Relaxed structures: C3H3BrN2O3

In C3H3BrN2O3, every O atom was replaced by S or Se. Each began in the structure of C3H3BrN2O3, and the atoms and the lattice relaxed within its symmetry.

C3H3BrN2O3 (P21/m), relaxed in LDA (CP2K):
{"group": "P2_1/m", "cell": {"a": 6.594, "b": 5.986, "c": 6.824, "beta": 106.76}, "sites": [["Br", "2e", 0.3468, 0.75, 0.4942], ["C", "2e", 0.0549, 0.25, 0.2137], ["C", "2e", 0.2604, 0.75, 0.0434], ["C", "2e", 0.4013, 0.75, 0.2432], ["H", "2e", 0.2242, 0.25, 0.226], ["H", "4f", 0.013, 0.0992, 0.2858], ["N", "2e", 0.3628, 0.75, 0.905], ["N", "2e", 0.4032, 0.25, 0.7735], ["O", "2e", 0.0536, 0.75, 0.0017], ["O", "2e", 0.2254, 0.25, 0.6555], ["O", "2e", 0.4262, 0.25, 0.9936]]}

C3H3BrN2S3 (P21/m), relaxed in rVV10 (our DFT code):
{"group": "P2_1/m", "cell": {"a": 7.007, "b": 6.763, "c": 8.214, "beta": 99.62}, "sites": [["Br", "2e", 0.4456, 0.75, 0.3757], ["C", "2e", 0.0213, 0.75, 0.3163], ["C", "2e", 0.1982, 0.75, 0.4321], ["C", "2e", 0.2343, 0.25, 0.9732], ["H", "2e", 0.2482, 0.25, 0.1079], ["H", "4f", 0.2996, 0.1157, 0.9318], ["N", "2e", 0.1386, 0.25, 0.6159], ["N", "2e", 0.1706, 0.75, 0.5909], ["S", "2e", 0.0249, 0.75, 0.1045], ["S", "2e", 0.0791, 0.25, 0.4116], ["S", "2e", 0.3315, 0.75, 0.7686]]}

C3H3BrN2S3 (P21/m), relaxed in r2SCAN+D3(BJ) (our DFT code):
{"group": "P2_1/m", "cell": {"a": 7.029, "b": 6.803, "c": 8.298, "beta": 99.95}, "sites": [["Br", "2e", 0.4428, 0.75, 0.3733], ["C", "2e", 0.0233, 0.75, 0.3119], ["C", "2e", 0.1992, 0.75, 0.4264], ["C", "2e", 0.2313, 0.25, 0.9718], ["H", "2e", 0.2465, 0.25, 0.1045], ["H", "4f", 0.2959, 0.1176, 0.931], ["N", "2e", 0.1341, 0.25, 0.6211], ["N", "2e", 0.1706, 0.75, 0.5822], ["S", "2e", 0.0248, 0.75, 0.1039], ["S", "2e", 0.0739, 0.25, 0.4218], ["S", "2e", 0.328, 0.75, 0.7578]]}

C3H3BrN2S3 (P21/m), relaxed in r2SCAN+rVV10 (our DFT code):
{"group": "P2_1/m", "cell": {"a": 6.999, "b": 6.733, "c": 8.28, "beta": 99.95}, "sites": [["Br", "2e", 0.4458, 0.75, 0.3746], ["C", "2e", 0.0249, 0.75, 0.3132], ["C", "2e", 0.2013, 0.75, 0.428], ["C", "2e", 0.2307, 0.25, 0.9713], ["H", "2e", 0.2458, 0.25, 0.1044], ["H", "4f", 0.2956, 0.116, 0.9303], ["N", "2e", 0.1335, 0.25, 0.6198], ["N", "2e", 0.1725, 0.75, 0.5841], ["S", "2e", 0.0267, 0.75, 0.1048], ["S", "2e", 0.073, 0.25, 0.42], ["S", "2e", 0.3308, 0.75, 0.76]]}

C3H3BrN2S3 (P21/m), relaxed in LDA (CP2K):
{"group": "P2_1/m", "cell": {"a": 6.9, "b": 6.48, "c": 8.032, "beta": 100.41}, "sites": [["Br", "2e", 0.4674, 0.75, 0.3745], ["C", "2e", 0.0406, 0.75, 0.3111], ["C", "2e", 0.2189, 0.75, 0.4295], ["C", "2e", 0.2214, 0.25, 0.975], ["H", "2e", 0.2455, 0.25, 0.114], ["H", "4f", 0.2859, 0.1093, 0.9305], ["N", "2e", 0.1197, 0.25, 0.6199], ["N", "2e", 0.1913, 0.75, 0.5909], ["S", "2e", 0.0394, 0.75, 0.0969], ["S", "2e", 0.0585, 0.25, 0.414], ["S", "2e", 0.3526, 0.75, 0.7722]]}

C3H3BrN2Se3 (P21/m), relaxed in rVV10 (our DFT code) (doubtful: two programs disagree under rVV10):
{"group": "P2_1/m", "cell": {"a": 6.909, "b": 6.96, "c": 8.6, "beta": 96.18}, "sites": [["Br", "2e", 0.4186, 0.25, 0.3842], ["C", "2e", 0.0068, 0.75, 0.6618], ["C", "2e", 0.1665, 0.25, 0.447], ["C", "2e", 0.2591, 0.75, 0.956], ["H", "2e", 0.2669, 0.75, 0.0839], ["H", "4f", 0.3237, 0.619, 0.9137], ["N", "2e", 0.1387, 0.25, 0.5979], ["N", "2e", 0.1759, 0.75, 0.6053], ["Se", "2e", 0.0223, 0.25, 0.1181], ["Se", "2e", 0.1355, 0.75, 0.3883], ["Se", "2e", 0.322, 0.25, 0.7756]]}

C3H3BrN2Se3 (P21/m), relaxed in r2SCAN+D3(BJ) (our DFT code) (doubtful: two programs disagree under rVV10):
{"group": "P2_1/m", "cell": {"a": 6.93, "b": 7.022, "c": 8.674, "beta": 96.6}, "sites": [["Br", "2e", 0.4165, 0.25, 0.3866], ["C", "2e", 0.0041, 0.75, 0.6642], ["C", "2e", 0.1678, 0.25, 0.4446], ["C", "2e", 0.2534, 0.75, 0.9524], ["H", "2e", 0.2614, 0.75, 0.0783], ["H", "4f", 0.318, 0.6214, 0.9112], ["N", "2e", 0.1375, 0.25, 0.5927], ["N", "2e", 0.1712, 0.75, 0.6083], ["Se", "2e", 0.0228, 0.25, 0.1213], ["Se", "2e", 0.1301, 0.75, 0.3979], ["Se", "2e", 0.3122, 0.25, 0.7694]]}

C3H3BrN2Se3 (P21/m), relaxed in r2SCAN+rVV10 (our DFT code):
{"group": "P2_1/m", "cell": {"a": 6.904, "b": 6.946, "c": 8.662, "beta": 96.43}, "sites": [["Br", "2e", 0.4187, 0.25, 0.3859], ["C", "2e", 0.0028, 0.75, 0.6653], ["C", "2e", 0.1688, 0.25, 0.4439], ["C", "2e", 0.2507, 0.75, 0.9544], ["H", "2e", 0.2578, 0.75, 0.0806], ["H", "4f", 0.3159, 0.6198, 0.9132], ["N", "2e", 0.1375, 0.25, 0.5919], ["N", "2e", 0.1711, 0.75, 0.6099], ["Se", "2e", 0.0261, 0.25, 0.1201], ["Se", "2e", 0.131, 0.75, 0.3992], ["Se", "2e", 0.3123, 0.25, 0.7687]]}

C3H3BrN2Se3 (P21/m), relaxed in LDA (CP2K):
{"group": "P2_1/m", "cell": {"a": 6.775, "b": 6.724, "c": 8.415, "beta": 96.52}, "sites": [["Br", "2e", 0.4202, 0.75, 0.3912], ["C", "2e", 0.0077, 0.25, 0.6596], ["C", "2e", 0.1652, 0.75, 0.4521], ["C", "2e", 0.2576, 0.25, 0.9534], ["H", "2e", 0.2701, 0.25, 0.0846], ["H", "4f", 0.3225, 0.1139, 0.909], ["N", "2e", 0.1352, 0.75, 0.6048], ["N", "2e", 0.1795, 0.25, 0.603], ["Se", "2e", 0.0248, 0.75, 0.1204], ["Se", "2e", 0.1416, 0.25, 0.3853], ["Se", "2e", 0.3184, 0.75, 0.7841]]}
